Relaxed structures: Y3ScIn2N6

One point defect at a time was put into Y3ScIn2N6: N vacancy (next to 4 In and 2 Y); In vacancy; N interstitial. The perfect cell has 24 atoms. Its lattice was held, and the atoms relaxed.

Y3ScIn2N6 (Pmmm), relaxed in r2SCAN (VASP):
{"group": "Pmmm", "cell": {"a": 3.381, "b": 4.758, "c": 10.119}, "sites": [["In", "2q", 0, 0, 0.3301], ["N", "1d", 0.5, 0, 0.5], ["N", "1e", 0, 0.5, 0], ["N", "2r", 0, 0.5, 0.333], ["N", "2s", 0.5, 0, 0.1565], ["Sc", "1a", 0, 0, 0], ["Y", "1h", 0.5, 0.5, 0.5], ["Y", "2t", 0.5, 0.5, 0.1659]]}

A neutral N vacancy (next to 4 In and 2 Y) in Y3ScIn2N6 (Pmmm), 24-atom cell, relaxed in r2SCAN (VASP):
{"group": "Fmmm", "cell": {"a": 6.763, "b": 9.516, "c": 20.239}, "sites": [["In", "16n", 0.2485, 0, 0.4133], ["N", "4a", 0, 0, 0], ["N", "8f", 0.25, 0.25, 0.25], ["N", "8i", 0, 0, 0.1685], ["N", "8i", 0, 0, 0.3218], ["N", "16j", 0.25, 0.25, 0.0826], ["Sc", "8d", 0.25, 0, 0.25], ["Y", "8h", 0, 0.2435, 0], ["Y", "16m", 0, 0.2484, 0.3326]]}

A neutral N vacancy (next to 4 In and 2 Y) in Y3ScIn2N6 (Pmmm), 24-atom cell, relaxed in PBEsol (Quantum ESPRESSO):
{"group": "Fmmm", "cell": {"a": 6.716, "b": 9.449, "c": 20.096}, "sites": [["In", "16n", 0.2481, 0, 0.413], ["N", "4a", 0, 0, 0], ["N", "8f", 0.25, 0.25, 0.25], ["N", "8i", 0, 0, 0.1692], ["N", "8i", 0, 0, 0.3215], ["N", "16j", 0.25, 0.25, 0.0825], ["Sc", "8d", 0.25, 0, 0.25], ["Y", "8h", 0, 0.243, 0], ["Y", "16m", 0, 0.2484, 0.3325]]}

A neutral In vacancy in Y3ScIn2N6 (Pmmm), 24-atom cell, spin-polarized, relaxed in r2SCAN (VASP):
23
Lattice="-3.3813 4.7578 0 -3.3813 -4.7578 0 3.3813 0 10.1195" pbc="T T T"
Sc 0 0 0.092
N -5 0 1.361
N -1.762 0 1.361
Y -1.691 -2.379 1.688
Y -1.691 2.379 1.688
In -3.381 0 3.116
N -3.381 -2.1 3.389
N -3.381 2.1 3.389
Y -1.691 -2.379 5.025
Y -1.691 2.379 5.025
N -1.737 0 5.388
N 1.737 0 5.388
N 0 -2.329 6.755
In 0 0 6.798
N 0 2.329 6.755
In -3.381 0 6.852
Y -1.691 -2.379 8.442
Y -1.691 2.379 8.442
N -1.696 0 8.479
N 1.696 0 8.479
N 0 -2.413 10.11
Sc 0 0 10.086
N 0 2.413 10.11

A neutral In vacancy in Y3ScIn2N6 (Pmmm), 24-atom cell, spin-polarized, relaxed in PBEsol (Quantum ESPRESSO):
23
Lattice="-3.3582 4.7245 0 -3.3582 -4.7245 0 3.3582 0 10.0478" pbc="T T T"
Sc 0 0 0.064
N -4.971 0 1.357
N -1.745 0 1.357
Y -1.679 -2.362 1.683
Y -1.679 2.362 1.683
In -3.358 0 3.214
N -3.358 -2.115 3.355
N -3.358 2.115 3.355
Y -1.679 -2.362 4.988
Y -1.679 2.362 4.988
N -1.75 0 5.294
N 1.75 0 5.294
N 0 -2.312 6.702
In 0 0 6.689
N 0 2.312 6.702
In -3.358 0 6.792
Y -1.679 -2.362 8.379
Y -1.679 2.362 8.379
N -1.696 0 8.472
N 1.696 0 8.472
N 0 -2.39 10.037
Sc 0 0 10.014
N 0 2.39 10.037

A neutral N interstitial in Y3ScIn2N6 (Pmmm), 24-atom cell, relaxed in r2SCAN (VASP):
{"group": "Fmm2", "cell": {"a": 6.763, "b": 20.239, "c": 9.516}, "sites": [["In", "16e", 0.2328, 0.0916, 0.5017], ["N", "4a", 0, 0, 0.5016], ["N", "8b", 0.25, 0.25, 0.2516], ["N", "8c", 0, 0.033, 0.0016], ["N", "8c", 0, 0.1713, 0.5017], ["N", "8c", 0, 0.1784, 0.0017], ["N", "16e", 0.25, 0.084, 0.2516], ["Sc", "8b", 0.25, 0.25, 0.0018], ["Y", "4a", 0, 0, 0.2526], ["Y", "4a", 0, 0, 0.7507], ["Y", "8c", 0, 0.1675, 0.2453], ["Y", "8c", 0, 0.1675, 0.7581]]}

A neutral N interstitial in Y3ScIn2N6 (Pmmm), 24-atom cell, relaxed in PBEsol (Quantum ESPRESSO):
{"group": "Fmm2", "cell": {"a": 6.716, "b": 20.096, "c": 9.449}, "sites": [["In", "16e", 0.2327, 0.0922, 0.5016], ["N", "4a", 0, 0, 0.5016], ["N", "8b", 0.25, 0.25, 0.2514], ["N", "8c", 0, 0.0331, 0.0016], ["N", "8c", 0, 0.1723, 0.5016], ["N", "8c", 0, 0.1789, 0.0016], ["N", "16e", 0.25, 0.0839, 0.7516], ["Sc", "8b", 0.25, 0.25, 0.0019], ["Y", "4a", 0, 0, 0.2533], ["Y", "4a", 0, 0, 0.7499], ["Y", "8c", 0, 0.1675, 0.2454], ["Y", "8c", 0, 0.1676, 0.758]]}
